PbGeSn2S2Se2 (P4/mmm)

This crystal was built from PbSnSSe (Pmm2; itself made from PbS by substitution) by making a 1 + 1 superlattice of Pb and Ge (001) planes (on the ordered crystal's own axes).

GPAW relaxed the cell in LDA, with GPAW's LDA PAW data sets, plane waves to 550 eV, Gaussian smearing of 0.02 eV. A copy was also relaxed with the machine-learned potential PET-OMat-S, LAK (VASP) and PBE (ABINIT).

Computing times, on virtual CPUs of a shared server
Method | k-points | One run
LDA (GPAW) | 7×7×3 | 1.8 min on 2 CPUs
PBE (ABINIT) | 7×7×3 | not given
LAK (VASP) | 7×7×3 | not given
PET-OMat-S | n/a | under 1 s on 1 CPU
One run is the wall time to compute the 8-atom cell from scratch, at fixed geometry with those k-points, plus any analysis of its bands, orbitals and charges, which differs between methods.

A machine-learned potential finds that this structure, once disturbed, distorts and gains at least 39 meV per atom. The formation energy's elemental references include the S8 molecule.

Tetragonal, P4/mmm (No. 123), with a = 4.070 Å, c = 11.460 Å
S 1a (0, 0, 0), 1b (0, 0, 1/2)
Se 2h (1/2, 1/2, 0.2366)
Sn 2g (0, 0, 0.2430)
Ge 1c (1/2, 1/2, 0)
Pb 1d (1/2, 1/2, 1/2)

Sn has 2 S at 2.79 to 2.94 and 4 Se at 2.88 Å; Ge has 4 S at 2.88 and 2 Se at 2.71 Å; Pb has 4 S at 2.88 and 2 Se at 3.02 Å.

Method | Formation energy (eV/atom) | Volume per atom (Å³) | Bulk modulus (GPa)
LDA | −0.417 | 23.73 | n/a
PET-OMat-S | −0.369 | 25.86 | 53
LAK | n/a | 27.39 | n/a
PBE | n/a | 25.92 | n/a

It has no band gap in LDA.

The polar vibrations of monochalcogenides of Ge, Sn or Pb are sensitive to the pseudopotential, the basis and, with a narrow gap or none, the k-mesh. Under one functional, two programs can differ on them by tens of cm⁻¹, and even on whether the cell is stable, so a difference between methods needn't come from the functional. At 0 K, LDA in the program VASP finds it unstable, with imaginary vibration at the zone centre (down to 132i cm⁻¹).